Relaxed structures: MoPd4

Biaxial strain was applied to MoPd4 in the (001) plane. Positive strain is tensile. The atoms and the rest of the lattice relaxed, so that the only stress is the imposed one.

MoPd4 (I4/m), relaxed in LDA (VASP):
{"group": "I4/m", "cell": {"a": 6.114, "c": 3.801}, "sites": [["Mo", "2a", 0, 0, 0], ["Pd", "8h", 0.102, 0.7046, 0.5]]}

MoPd4 (I4/m), relaxed in r2SCAN-L (VASP):
{"group": "I4/m", "cell": {"a": 6.248, "c": 3.873}, "sites": [["Mo", "2a", 0, 0, 0], ["Pd", "8h", 0.1022, 0.7054, 0.5]]}

MoPd4 (I4/m), relaxed in HSE06 (our DFT code):
{"group": "I4/m", "cell": {"a": 6.195, "c": 3.823}, "sites": [["Mo", "2a", 0, 0, 0], ["Pd", "8h", 0.102, 0.7064, 0.5]]}

MoPd4 (I4/m), +1% biaxial strain in the (001) plane, relaxed in LDA (VASP):
{"group": "I4/m", "cell": {"a": 6.176, "c": 3.755}, "sites": [["Mo", "2a", 0, 0, 0], ["Pd", "8h", 0.1015, 0.7052, 0.5]]}

MoPd4 (I4/m), +1% biaxial strain in the (001) plane, relaxed in r2SCAN-L (VASP):
{"group": "I4/m", "cell": {"a": 6.311, "c": 3.825}, "sites": [["Mo", "2a", 0, 0, 0], ["Pd", "8h", 0.1015, 0.7061, 0.5]]}

MoPd4 (I4/m), +1% biaxial strain in the (001) plane, relaxed in HSE06 (our DFT code):
{"group": "I4/m", "cell": {"a": 6.257, "c": 3.772}, "sites": [["Mo", "2a", 0, 0, 0], ["Pd", "8h", 0.101, 0.7072, 0.5]]}

MoPd4 (I4/m), +2% biaxial strain in the (001) plane, relaxed in LDA (VASP):
{"group": "I4/m", "cell": {"a": 6.237, "c": 3.709}, "sites": [["Mo", "2a", 0, 0, 0], ["Pd", "8h", 0.101, 0.7058, 0.5]]}

MoPd4 (I4/m), +2% biaxial strain in the (001) plane, relaxed in r2SCAN-L (VASP):
{"group": "I4/m", "cell": {"a": 6.373, "c": 3.777}, "sites": [["Mo", "2a", 0, 0, 0], ["Pd", "8h", 0.1008, 0.7068, 0.5]]}

MoPd4 (I4/m), +2% biaxial strain in the (001) plane, relaxed in HSE06 (our DFT code):
{"group": "I4/m", "cell": {"a": 6.319, "c": 3.723}, "sites": [["Mo", "2a", 0, 0, 0], ["Pd", "8h", 0.0999, 0.7081, 0.5]]}

MoPd4 (I4/m), +3% biaxial strain in the (001) plane, relaxed in LDA (VASP):
{"group": "I4/m", "cell": {"a": 6.298, "c": 3.662}, "sites": [["Mo", "2a", 0, 0, 0], ["Pd", "8h", 0.1004, 0.7063, 0.5]]}

MoPd4 (I4/m), +3% biaxial strain in the (001) plane, relaxed in r2SCAN-L (VASP):
{"group": "I4/m", "cell": {"a": 6.436, "c": 3.727}, "sites": [["Mo", "2a", 0, 0, 0], ["Pd", "8h", 0.1, 0.7075, 0.5]]}

MoPd4 (I4/m), +3% biaxial strain in the (001) plane, relaxed in HSE06 (our DFT code):
{"group": "I4/m", "cell": {"a": 6.381, "c": 3.674}, "sites": [["Mo", "2a", 0, 0, 0], ["Pd", "8h", 0.0989, 0.7092, 0.5]]}

MoPd4 (I4/m), +3% biaxial strain in the (001) plane, other dimensions held, relaxed in LDA (VASP):
{"group": "I4/m", "cell": {"a": 6.298, "c": 3.801}, "sites": [["Mo", "2a", 0, 0, 0], ["Pd", "8h", 0.1017, 0.7069, 0.5]]}

MoPd4 (I4/m), +3% biaxial strain in the (001) plane, other dimensions held, relaxed in r2SCAN-L (VASP):
{"group": "I4/m", "cell": {"a": 6.436, "c": 3.873}, "sites": [["Mo", "2a", 0, 0, 0], ["Pd", "8h", 0.1016, 0.7081, 0.5]]}

MoPd4 (I4/m), +3% biaxial strain in the (001) plane, other dimensions held, relaxed in HSE06 (our DFT code):
{"group": "I4/m", "cell": {"a": 6.381, "c": 3.823}, "sites": [["Mo", "2a", 0, 0, 0], ["Pd", "8h", 0.1009, 0.7095, 0.5]]}
